Relaxed structures: SnZnS2

In SnZnS2 at 2 GPa, every Zn atom was replaced by Mg, Cu or Cd. Each began in the structure of SnZnS2, and the atoms and the lattice relaxed at 2 GPa within its symmetry.

SnZnS2 (P4mm), at 2 GPa, relaxed in r2SCAN+rVV10:
{"group": "P4mm", "cell": {"a": 4.749, "c": 11.647}, "sites": [["S", "2c", 0, 0.5, 0.0317], ["S", "2c", 0, 0.5, 0.3352], ["S", "2c", 0, 0.5, 0.666], ["Sn", "1a", 0, 0, 0.7681], ["Sn", "1b", 0.5, 0.5, 0.5585], ["Sn", "1b", 0.5, 0.5, 0.9226], ["Zn", "1a", 0, 0, 0.0197], ["Zn", "1a", 0, 0, 0.3562], ["Zn", "1b", 0.5, 0.5, 0.3089]]}

SnZnS2 (P4mm), at 2 GPa, relaxed in rVV10:
{"group": "P4mm", "cell": {"a": 4.818, "c": 11.755}, "sites": [["S", "2c", 0, 0.5, 0.0297], ["S", "2c", 0, 0.5, 0.3311], ["S", "2c", 0, 0.5, 0.664], ["Sn", "1a", 0, 0, 0.7709], ["Sn", "1b", 0.5, 0.5, 0.5548], ["Sn", "1b", 0.5, 0.5, 0.916], ["Zn", "1a", 0, 0, 0.0515], ["Zn", "1a", 0, 0, 0.3599], ["Zn", "1b", 0.5, 0.5, 0.2974]]}

SnMgS2 (P4mm), at 2 GPa, relaxed in r2SCAN+rVV10:
{"group": "P4mm", "cell": {"a": 4.84, "c": 11.825}, "sites": [["Mg", "1a", 0, 0, 0.0385], ["Mg", "1a", 0, 0, 0.3675], ["Mg", "1b", 0.5, 0.5, 0.2955], ["S", "2c", 0, 0.5, 0.0228], ["S", "2c", 0, 0.5, 0.3361], ["S", "2c", 0, 0.5, 0.667], ["Sn", "1a", 0, 0, 0.7652], ["Sn", "1b", 0.5, 0.5, 0.565], ["Sn", "1b", 0.5, 0.5, 0.9165]]}

SnMgS2 (P4mm), at 2 GPa, relaxed in rVV10:
{"group": "P4mm", "cell": {"a": 4.885, "c": 11.913}, "sites": [["Mg", "1a", 0, 0, 0.0465], ["Mg", "1a", 0, 0, 0.3705], ["Mg", "1b", 0.5, 0.5, 0.2865], ["S", "2c", 0, 0.5, 0.0255], ["S", "2c", 0, 0.5, 0.3342], ["S", "2c", 0, 0.5, 0.6668], ["Sn", "1a", 0, 0, 0.7679], ["Sn", "1b", 0.5, 0.5, 0.5608], ["Sn", "1b", 0.5, 0.5, 0.9147]]}

SnCuS2 (P4mm), at 2 GPa, relaxed in r2SCAN+rVV10:
{"group": "P4mm", "cell": {"a": 4.577, "c": 11.684}, "sites": [["Cu", "1a", 0, 0, 0.0681], ["Cu", "1a", 0, 0, 0.3523], ["Cu", "1b", 0.5, 0.5, 0.2993], ["S", "2c", 0, 0.5, 0.0394], ["S", "2c", 0, 0.5, 0.3349], ["S", "2c", 0, 0.5, 0.651], ["Sn", "1a", 0, 0, 0.7671], ["Sn", "1b", 0.5, 0.5, 0.5402], ["Sn", "1b", 0.5, 0.5, 0.9224]]}

SnCuS2 (P4mm), at 2 GPa, relaxed in rVV10:
{"group": "P4mm", "cell": {"a": 4.649, "c": 11.878}, "sites": [["Cu", "1a", 0, 0, 0.0703], ["Cu", "1a", 0, 0, 0.3561], ["Cu", "1b", 0.5, 0.5, 0.2909], ["S", "2c", 0, 0.5, 0.0399], ["S", "2c", 0, 0.5, 0.3316], ["S", "2c", 0, 0.5, 0.654], ["Sn", "1a", 0, 0, 0.7699], ["Sn", "1b", 0.5, 0.5, 0.5409], ["Sn", "1b", 0.5, 0.5, 0.9207]]}

SnCdS2 (P4mm), at 2 GPa, relaxed in r2SCAN+rVV10:
{"group": "P4mm", "cell": {"a": 4.894, "c": 11.303}, "sites": [["Cd", "1a", 0, 0, 0.0912], ["Cd", "1a", 0, 0, 0.4075], ["Cd", "1b", 0.5, 0.5, 0.2524], ["S", "2c", 0, 0.5, 0.0188], ["S", "2c", 0, 0.5, 0.332], ["S", "2c", 0, 0.5, 0.66], ["Sn", "1a", 0, 0, 0.7641], ["Sn", "1b", 0.5, 0.5, 0.5549], ["Sn", "1b", 0.5, 0.5, 0.9082]]}

SnCdS2 (P4mm), at 2 GPa, relaxed in rVV10:
{"group": "P4mm", "cell": {"a": 4.981, "c": 11.422}, "sites": [["Cd", "1a", 0, 0, 0.0891], ["Cd", "1a", 0, 0, 0.4073], ["Cd", "1b", 0.5, 0.5, 0.2507], ["S", "2c", 0, 0.5, 0.0185], ["S", "2c", 0, 0.5, 0.3327], ["S", "2c", 0, 0.5, 0.6622], ["Sn", "1a", 0, 0, 0.7665], ["Sn", "1b", 0.5, 0.5, 0.5544], ["Sn", "1b", 0.5, 0.5, 0.9054]]}
